Relaxed structures: Hf2Zr2C3N

In Hf2Zr2C3N, every Hf atom was replaced by V, Nb or Mo. Each began in the structure of Hf2Zr2C3N, and the atoms and the lattice relaxed within its symmetry.

Nb2Zr2C3N (R-3m), held on the lattice of Hf2Zr2C3N, relaxed in PBEsol (VASP):
{"group": "R-3m", "cell": {"a": 3.265, "c": 31.946}, "sites": [["C", "3b", 0, 0, 0.5], ["C", "6c", 0, 0, 0.2548], ["N", "3a", 0, 0, 0], ["Nb", "6c", 0, 0, 0.3732], ["Zr", "6c", 0, 0, 0.1235]]}
